Relaxed structures from a DFT study of β-Ga2O3 (C2/m) with W on 1.67% of the Ga sites (6.3×10²⁰ cm⁻³); periodic array of neutral dopants, site beside 6 O, at the undoped r2SCAN lattice

They can include metastable forms, forms that only their symmetry keeps from distorting, and reference structures, such as a clean host or a free molecule. Many lattices were held, and may come from another functional.

A doped cell (59 Ga, 90 O and 1 W atoms, net moment 2.8 μB), relaxed in r2SCAN on the undoped crystal's lattice:
150
Lattice="7.5168 7.5993 -5.6385 7.5168 -7.5993 -5.6385 -10.8679 0 -5.6456" pbc="T T T"
Ga 4.864 -0.002 -15.254
O 1.588 -0.002 -14.721
O 5.34 -0.004 -13.483
Ga 2.055 3.031 -12.952
Ga 2.064 -3.036 -12.949
Ga 2.064 -0.003 -12.949
O 3.065 -1.52 -12.661
O 9.205 -0.003 -12.661
O 3.061 1.516 -12.664
Ga -1.14 -3.036 -12.329
Ga 4.973 -1.52 -12.327
Ga -1.14 -0.003 -12.329
Ga 11.115 -0.001 -12.332
Ga 4.969 1.511 -12.328
Ga -1.137 3.028 -12.317
O 0.742 -3.037 -11.63
O 6.869 -1.52 -11.633
O 0.742 -0.003 -11.63
O 13 -0.001 -11.628
O 6.87 1.499 -11.635
O 0.743 3.031 -11.623
O -1.314 -4.555 -10.928
O 4.808 -3.034 -10.93
O -1.314 -1.52 -10.931
O 10.943 -1.52 -10.936
O 4.808 -0.006 -10.93
O -1.314 1.516 -10.928
O 10.943 1.515 -10.931
O 4.8 3.024 -10.936
O -1.32 4.561 -10.923
Ga 0.572 -4.558 -10.231
Ga 6.704 -3.023 -10.237
Ga 0.571 -1.52 -10.237
Ga 12.824 -1.52 -10.231
Ga 6.704 -0.016 -10.237
Ga 0.572 1.518 -10.231
Ga 12.823 1.518 -10.233
Ga 6.708 2.979 -10.239
Ga 0.563 4.557 -10.231
O -3.655 -6.086 -9.91
O 2.478 -4.555 -9.898
O -3.645 -3.039 -9.905
O 8.615 -3.035 -9.902
O 2.476 -1.52 -9.894
O -3.645 -0.001 -9.905
O 8.615 -0.005 -9.902
O 2.478 1.515 -9.898
O -3.655 3.046 -9.91
O 8.627 3.036 -9.895
O 2.47 4.548 -9.904
O -3.651 6.079 -9.913
Ga 3.48 -6.074 -9.619
Ga -2.654 -4.567 -9.632
Ga 3.48 -3.037 -9.618
Ga -2.642 -1.52 -9.621
Ga 9.62 -1.52 -9.616
Ga 3.48 -0.002 -9.618
Ga -2.654 1.527 -9.632
Ga 9.62 1.51 -9.612
Ga 3.48 3.034 -9.619
Ga -2.653 4.562 -9.616
Ga 3.439 6.079 -9.619
O 0.2 -6.077 -9.073
O -5.931 -4.56 -9.089
O 6.337 -4.527 -9.072
O 0.204 -3.037 -9.077
O -5.931 -1.52 -9.092
O 6.334 -1.52 -9.074
O 0.204 -0.003 -9.077
O -5.931 1.52 -9.089
O 6.337 1.487 -9.072
O 0.2 3.037 -9.073
O -5.929 4.562 -9.083
O 0.209 6.079 -9.074
O 6.333 4.455 -9.043
O -2.188 -4.577 -7.858
O -2.188 1.537 -7.858
O 3.964 6.079 -7.859
O 3.955 -6.078 -7.846
O 10.1 -4.553 -7.84
O 3.946 -3.035 -7.844
O -2.171 -1.52 -7.843
O 10.097 -1.52 -7.843
O 3.946 -0.005 -7.844
O 10.1 1.514 -7.84
O 3.955 3.038 -7.846
O 10.117 4.547 -7.814
O -2.177 4.564 -7.845
Ga 0.688 -6.084 -7.305
Ga 6.822 -4.552 -7.303
Ga 0.69 -3.051 -7.313
Ga -5.464 -1.52 -7.316
Ga 6.819 -1.52 -7.304
Ga 0.69 0.011 -7.313
Ga -5.462 1.529 -7.313
Ga 6.822 1.513 -7.303
Ga 0.688 3.044 -7.305
Ga 6.829 4.54 -7.276
Ga 0.685 6.079 -7.303
O 7.83 -6.064 -7.001
O 1.688 -4.565 -7.016
O -4.468 -3.045 -7.04
O 7.821 -3.035 -7.014
O 1.661 -1.52 -6.983
O -4.468 0.005 -7.04
O 7.821 -0.005 -7.014
O 1.688 1.526 -7.016
O -4.456 3.043 -7.026
O 7.83 3.024 -7.001
O 1.688 4.562 -7.022
O 7.815 6.079 -7.033
Ga 3.599 -4.561 -6.69
Ga -2.57 -3.065 -6.72
Ga -8.659 -1.52 -6.684
Ga 3.59 -1.52 -6.685
Ga -2.57 0.025 -6.72
Ga -8.653 1.531 -6.678
Ga 3.599 1.522 -6.69
Ga -2.548 3.049 -6.69
Ga 3.598 4.56 -6.694
O 5.489 -4.562 -5.997
O -0.666 -3.123 -6.018
O -6.775 -1.52 -5.986
O 5.486 -1.52 -5.997
O -0.666 0.083 -6.018
O -6.774 1.528 -5.985
O 5.489 1.522 -5.997
O -0.647 3.06 -5.996
O 5.483 4.561 -5.99
O 3.438 -3.048 -5.297
O -2.777 -1.52 -5.332
O -8.837 -0.002 -5.285
O 3.438 0.008 -5.297
O -2.717 1.536 -5.298
O 3.427 3.044 -5.293
Ga 5.322 -3.04 -4.602
W -0.808 -1.52 -4.621
Ga -6.954 0.003 -4.592
Ga 5.322 0.001 -4.602
Ga -0.808 1.581 -4.601
Ga 5.306 3.042 -4.594
O -5.047 0.011 -4.266
O 1.11 1.524 -4.256
O 1.199 -1.52 -4.19
Ga 2.153 -3.071 -3.951
Ga 2.153 0.031 -3.951
Ga 2.103 3.049 -3.974
O -1.184 0.105 -3.405
O 2.601 0.013 -2.175
Ga -0.688 0.019 -1.638

A doped cell (59 Ga, 90 O and 1 W atoms), relaxed in r2SCAN on the undoped crystal's lattice:
150
Lattice="7.5168 7.5993 -5.6385 7.5168 -7.5993 -5.6385 -10.8679 0 -5.6456" pbc="T T T"
Ga 4.861 -0.003 -15.259
O 1.582 0.003 -14.717
O 5.341 -0.01 -13.49
Ga 2.059 -3.04 -12.944
Ga 2.059 0 -12.944
Ga 2.067 3.041 -12.948
O 3.06 -1.52 -12.662
O 9.212 -0.007 -12.669
O 3.064 1.519 -12.668
Ga -1.14 -3.038 -12.323
Ga 4.967 -1.52 -12.33
Ga -1.14 -0.002 -12.323
Ga 11.114 0.001 -12.317
Ga 4.969 1.496 -12.332
Ga -1.145 3.033 -12.328
O 0.741 -3.04 -11.622
O 6.868 -1.52 -11.633
O 0.741 0.001 -11.622
O 12.995 0.001 -11.62
O 6.872 1.481 -11.64
O 0.739 3.047 -11.635
O -1.314 -4.565 -10.935
O 4.804 -3.031 -10.934
O -1.314 -1.52 -10.919
O 10.941 -1.52 -10.927
O 4.804 -0.008 -10.934
O -1.314 1.525 -10.935
O 10.947 1.52 -10.934
O 4.796 3.026 -10.945
O -1.327 4.563 -10.936
Ga 6.719 2.944 -10.253
Ga 0.568 -4.559 -10.233
Ga 6.704 -3.014 -10.238
Ga 0.569 -1.52 -10.231
Ga 12.82 -1.52 -10.219
Ga 6.704 -0.025 -10.238
Ga 0.568 1.52 -10.233
Ga 12.823 1.524 -10.224
Ga 0.562 4.559 -10.242
O -3.656 -6.082 -9.911
O 2.473 -4.555 -9.899
O -3.635 -3.034 -9.879
O 8.615 -3.033 -9.901
O 2.47 -1.52 -9.888
O -3.635 -0.006 -9.879
O 8.615 -0.007 -9.901
O 2.473 1.515 -9.899
O -3.656 3.042 -9.911
O 8.635 3.022 -9.895
O 2.479 4.555 -9.915
O -3.655 6.079 -9.92
Ga 3.477 -6.071 -9.623
Ga -2.647 -4.569 -9.634
Ga 3.478 -3.037 -9.62
Ga -2.624 -1.52 -9.591
Ga 9.619 -1.52 -9.606
Ga 3.478 -0.002 -9.62
Ga -2.647 1.529 -9.634
Ga 9.631 1.499 -9.61
Ga 3.477 3.031 -9.623
Ga -2.656 4.562 -9.621
Ga 3.425 6.079 -9.576
O 0.205 -6.083 -9.081
O -5.932 -4.547 -9.083
O 6.329 -4.518 -9.072
O 0.186 -3.04 -9.071
O -5.924 -1.52 -9.083
O 6.332 -1.52 -9.069
O 0.186 0 -9.071
O -5.932 1.507 -9.083
O 6.329 1.478 -9.072
O 0.205 3.043 -9.081
O 6.385 4.47 -9.08
O -5.934 4.556 -9.079
O 0.214 6.079 -9.082
O 3.97 -6.086 -7.853
O -2.162 -4.59 -7.861
O -2.162 1.55 -7.861
O 3.97 3.046 -7.853
O -2.176 4.569 -7.852
O 10.102 -4.555 -7.837
O 3.949 -3.038 -7.845
O -2.16 -1.52 -7.792
O 10.097 -1.52 -7.833
O 3.949 -0.002 -7.845
O 10.102 1.515 -7.837
O 10.076 4.569 -7.837
O 3.991 6.079 -7.838
Ga 0.691 -6.089 -7.312
Ga 6.816 -4.549 -7.302
Ga 0.686 -3.052 -7.31
Ga -5.448 -1.52 -7.31
Ga 6.823 -1.52 -7.3
Ga 0.686 0.012 -7.31
Ga -5.45 1.519 -7.31
Ga 6.816 1.509 -7.302
Ga 0.691 3.049 -7.312
Ga 6.807 4.545 -7.275
Ga 0.681 6.079 -7.306
O 7.801 6.079 -7.054
O 7.817 -6.069 -7.018
O 1.688 -4.567 -7.018
O -4.44 -3.038 -7.016
O 7.822 -3.037 -7.006
O 1.66 -1.52 -6.989
O -4.44 -0.002 -7.016
O 7.822 -0.003 -7.006
O 1.688 1.528 -7.018
O -4.453 3.041 -7.03
O 7.817 3.03 -7.018
O 1.695 4.566 -7.03
Ga 3.601 -4.565 -6.698
Ga -2.543 -3.1 -6.723
Ga -8.675 -1.52 -6.675
Ga 3.594 -1.52 -6.697
Ga -2.543 0.06 -6.723
Ga -8.662 1.527 -6.69
Ga 3.601 1.525 -6.698
Ga -2.548 3.064 -6.694
Ga 3.597 4.558 -6.679
O 5.485 -4.552 -5.991
O -0.64 -3.152 -5.968
O -6.778 -1.52 -5.998
O 5.488 -1.52 -5.991
O -0.64 0.112 -5.968
O -6.778 1.512 -5.997
O 5.485 1.512 -5.991
O -0.645 3.079 -6.002
O 5.478 4.558 -5.982
O 3.429 -3.031 -5.298
O -8.844 -0.004 -5.297
O 3.429 -0.009 -5.298
O -2.721 1.534 -5.306
O 3.43 3.039 -5.296
O -2.678 -1.52 -5.223
Ga 5.33 -3.034 -4.599
W -0.798 -1.52 -4.6
Ga -6.955 0.001 -4.603
Ga 5.33 -0.006 -4.599
Ga -0.798 1.616 -4.615
Ga 5.307 3.035 -4.586
O 1.105 -1.52 -4.283
O -5.038 0.005 -4.276
O 1.119 1.538 -4.256
Ga 2.15 -3.088 -3.969
Ga 2.15 0.048 -3.969
Ga 2.114 3.061 -3.971
O -1.132 0.09 -3.442
O 2.56 -0.009 -2.198
Ga -0.71 0.015 -1.637
